Relaxed structures: CeGa2

Films of CeGa2 with (11-20) faces were cut to different thicknesses. Each has the bulk's composition, and bare surfaces. The in-plane lattice was held at the bulk's, and all atoms relaxed.

CeGa2 (P6/mmm), spin-polarized, relaxed in r2SCAN (VASP):
{"group": "P6/mmm", "cell": {"a": 4.251, "c": 4.325}, "sites": [["Ce", "1a", 0, 0, 0], ["Ga", "2d", "1/3", "2/3", 0.5]]}

The (11-20) surface of CeGa2 (P6/mmm), 4.2 Å film, spin-polarized, relaxed in PBEsol (our DFT code):
6
Lattice="4.1218 0 0 0 7.3125 0 0 0 15.1106" pbc="T T F"
Ga 2.061 1.262 6.396
Ga 2.061 6.05 6.396
Ce 0 3.656 6.717
Ce 0 0 8.394
Ga 2.061 2.394 8.714
Ga 2.061 4.918 8.714

The (11-20) surface of CeGa2 (P6/mmm), 4.2 Å film, spin-polarized, relaxed in r2SCAN (VASP):
6
Lattice="4.325 0 0 0 7.3633 0 0 0 15.1106" pbc="T T F"
Ga 2.163 1.235 6.475
Ga 2.163 6.128 6.475
Ce 0 3.682 6.609
Ce 0 0 8.501
Ga 2.163 2.446 8.636
Ga 2.163 4.917 8.636

The (11-20) surface of CeGa2 (P6/mmm), 6.3 Å film, spin-polarized, relaxed in PBEsol (our DFT code):
9
Lattice="4.1218 0 0 0 7.3125 0 0 0 17.2213" pbc="T T F"
Ga 2.061 1.255 6.391
Ga 2.061 6.057 6.391
Ce 0 3.656 6.582
Ce 0 0 8.611
Ga 2.061 2.419 8.611
Ga 2.061 4.893 8.611
Ce 0 3.656 10.639
Ga 2.061 1.255 10.83
Ga 2.061 6.057 10.83

The (11-20) surface of CeGa2 (P6/mmm), 8.4 Å film, spin-polarized, relaxed in PBEsol (our DFT code):
12
Lattice="4.1218 0 0 0 7.3125 0 0 0 19.3319" pbc="T T F"
Ga 2.061 1.265 6.359
Ga 2.061 6.048 6.359
Ce 0 3.656 6.53
Ce 0 0 8.618
Ga 2.061 2.424 8.593
Ga 2.061 4.889 8.593
Ga 2.061 1.233 10.739
Ce 0 3.656 10.714
Ga 2.061 6.08 10.739
Ce 0 0 12.802
Ga 2.061 2.392 12.973
Ga 2.061 4.921 12.973
